Relaxed structures: TaWSi

Films of TaWSi with (010) faces were cut to different thicknesses. Each has the bulk's composition, and bare surfaces. Indices refer to the conventional cell of the ordered crystal (Ima2). On the tetragonal axes of the simpler crystal in which Ta and W aren't told apart, (010) is of the type {100}. The in-plane lattice was held at the bulk's, and all atoms relaxed.

TaWSi (Ima2), relaxed in r2SCAN (VASP):
{"group": "Ima2", "cell": {"a": 5.004, "b": 6.042, "c": 6.048}, "sites": [["Si", "4a", 0, 0, 0.2451], ["Ta", "4b", 0.25, 0.1562, 0.5894], ["W", "4b", 0.25, 0.671, 0.4155]]}

The (010) surface of TaWSi (Ima2), 6.0 Å film, relaxed in r2SCAN (VASP):
12
Lattice="6.0478 0 0 0 5.0038 0 0 0 18.0566" pbc="T T F"
Ta 5.292 3.753 6.742
W 3.691 1.251 6.83
Si 1.543 2.529 7.291
Si 1.543 4.976 7.291
Ta 5.502 1.251 8.585
W 3.595 3.753 8.635
W 0.571 3.753 9.422
Ta 2.479 1.251 9.472
Si 4.567 2.529 10.766
Si 4.567 4.976 10.766
W 0.667 1.251 11.226
Ta 2.268 3.753 11.315

The (010) surface of TaWSi (Ima2), 6.0 Å film, relaxed in PBEsol (VASP):
12
Lattice="6.0229 0 0 0 4.9871 0 0 0 18.0566" pbc="T T F"
Ta 5.254 3.74 6.761
W 3.69 1.247 6.851
Si 1.536 2.519 7.278
Si 1.536 4.962 7.278
Ta 5.491 1.247 8.605
W 3.572 3.74 8.657
W 0.561 3.74 9.4
Ta 2.48 1.247 9.452
Si 4.547 2.519 10.778
Si 4.547 4.962 10.778
W 0.679 1.247 11.206
Ta 2.243 3.74 11.296

The (010) surface of TaWSi (Ima2), 9.0 Å film, relaxed in r2SCAN (VASP):
18
Lattice="6.0478 0 0 0 5.0038 0 0 0 21.067" pbc="T T F"
Ta 5.325 3.753 6.746
W 3.649 1.251 6.9
Si 1.531 2.541 7.274
Si 1.531 4.965 7.274
Ta 5.594 1.251 8.514
W 3.497 3.753 8.554
Ta 2.421 1.251 9.497
W 0.61 3.753 9.458
Si 4.57 0 10.533
Si 4.57 2.502 10.533
W 0.61 1.251 11.609
Ta 2.421 3.753 11.57
W 3.497 1.251 12.513
Ta 5.594 3.753 12.553
Si 1.531 0.039 13.793
Si 1.531 2.463 13.793
W 3.649 3.753 14.167
Ta 5.325 1.251 14.321

The (010) surface of TaWSi (Ima2), 9.0 Å film, relaxed in PBEsol (VASP):
18
Lattice="6.0229 0 0 0 4.9871 0 0 0 21.067" pbc="T T F"
Ta 5.294 3.74 6.764
W 3.641 1.247 6.921
Si 1.523 2.531 7.27
Si 1.523 4.95 7.27
Ta 5.579 1.247 8.525
W 3.478 3.74 8.563
Ta 2.404 1.247 9.499
W 0.616 3.74 9.462
Si 4.551 0 10.533
Si 4.551 2.494 10.533
W 0.616 1.247 11.605
Ta 2.404 3.74 11.568
W 3.478 1.247 12.504
Ta 5.579 3.74 12.542
Si 1.523 0.037 13.797
Si 1.523 2.457 13.797
W 3.641 3.74 14.146
Ta 5.294 1.247 14.303

The (010) surface of TaWSi (Ima2), 12.0 Å film, relaxed in r2SCAN (VASP):
24
Lattice="6.0478 0 0 0 5.0038 0 0 0 24.0774" pbc="T T F"
Ta 5.315 3.753 6.749
W 3.644 1.251 6.898
Si 1.525 2.545 7.272
Si 1.525 4.96 7.272
Ta 5.585 1.251 8.507
W 3.492 3.753 8.569
W 0.58 3.753 9.442
Ta 2.435 1.251 9.484
Si 4.577 0.002 10.539
Si 4.577 2.499 10.539
W 0.538 1.251 11.547
Ta 2.493 3.753 11.469
W 3.562 1.251 12.531
Ta 5.517 3.753 12.609
Si 1.553 0.002 13.538
Si 1.553 2.499 13.538
Ta 5.459 1.251 14.593
W 3.604 3.753 14.635
W 0.468 3.753 15.508
Ta 2.561 1.251 15.571
Si 4.549 2.545 16.806
Si 4.549 4.96 16.806
W 0.62 1.251 17.179
Ta 2.291 3.753 17.328

The (010) surface of TaWSi (Ima2), 12.0 Å film, relaxed in PBEsol (VASP):
24
Lattice="6.0229 0 0 0 4.9871 0 0 0 24.0774" pbc="T T F"
Ta 5.283 3.74 6.777
W 3.637 1.247 6.923
Si 1.518 2.534 7.274
Si 1.518 4.947 7.274
Ta 5.569 1.247 8.524
W 3.472 3.74 8.588
Ta 2.423 1.247 9.49
W 0.582 3.74 9.451
Si 4.558 0.002 10.546
Si 4.558 2.492 10.546
W 0.545 1.247 11.541
Ta 2.474 3.74 11.466
W 3.556 1.247 12.536
Ta 5.486 3.74 12.612
Si 1.547 0.002 13.531
Si 1.547 2.492 13.531
Ta 5.434 1.247 14.587
W 3.593 3.74 14.627
W 0.46 3.74 15.489
Ta 2.557 1.247 15.553
Si 4.53 2.534 16.803
Si 4.53 4.947 16.803
W 0.626 1.247 17.154
Ta 2.272 3.74 17.3
